Monoclinic Pb2Zn2S3Te from first principles

This crystal was modelled from Pb2Cd2S3Te (Pm; itself made from CdS by substitution) by replacing Cd by Zn.

Method
The geometry is from HSE06 (our DFT code, 420 eV cutoff) under symmetry constraints. Values from r2SCAN (our DFT code) and the machine-learned potential MACE-MPA-0 follow a separate relaxation.

Computing times, on virtual CPUs of a shared AMD EPYC server
Method | k-points | One run
HSE06 (our DFT code) | 3×4×3 | 1.9 min on 1 CPU
r2SCAN (our DFT code) | 4×6×4 | 84 s on 1 CPU
r2SCAN+rVV10 (our DFT code) | 4×6×4 | 58 s on 2 CPUs
SCAN+rVV10 (VASP) | 4×6×4 | not given
HISS (our DFT code) | 3×4×3 | 2 min on 1 CPU
MACE-MPA-0 | n/a | under 1 s on 1 CPU
One run is the wall time to compute the 8-atom cell from scratch, at fixed geometry with those k-points, plus any analysis of its bands, orbitals and charges, which differs between methods. Semilocal runs correct the energies, forces and stresses of HSE06 (our DFT code) and HISS (our DFT code) for a coarse k-mesh, and a single run's time leaves them out.

An atom moved by 1.1 Å as the cell relaxed, so its bonds may not be those that it was built with. The cell's proportions changed by 27% as it relaxed. Spin-orbit coupling is left out of the properties listed below, though the crystal holds Pb and Te. The formation energy's elemental references include the S8 molecule. The HSE06 k-mesh is coarse, which can put its gap about 0.05 eV off.

Structure
The crystal is monoclinic (Pm). Its primitive cell in POSCAR format:
Pb2Zn2S3Te
1.0
0 6.5171 -0.1092
4.1558 0 0
0 0.3125 -7.9072
S Zn Te Pb
3 2 1 2
Direct
0.7482 0.5 0.1606
0.0647 0 0.8464
0.5609 0.5 0.6581
0.4848 0.5 0.3656
0.9279 0 0.1293
0.2392 0 0.3318
0.4831 0 0.8877
0.9991 0.5 0.6205

Pb has 3 S at 2.77 to 2.86 Å.

Stability
At 0 K, HSE06 finds no imaginary vibration at the zone centre.

Properties
Property | HSE06 | r2SCAN | MACE-MPA-0
Band gap (eV) | 2.26 | 1.90 | n/a
Formation energy (eV/atom) | −0.618 | −0.667 | −0.526
Volume per atom (Å³) | 26.75 | 26.47 | 27.34
Bulk modulus (GPa) | n/a | n/a | 38
Harmonic-mean hole mass (m_e) | n/a | 0.81 | n/a

In HSE06 the gap is indirect.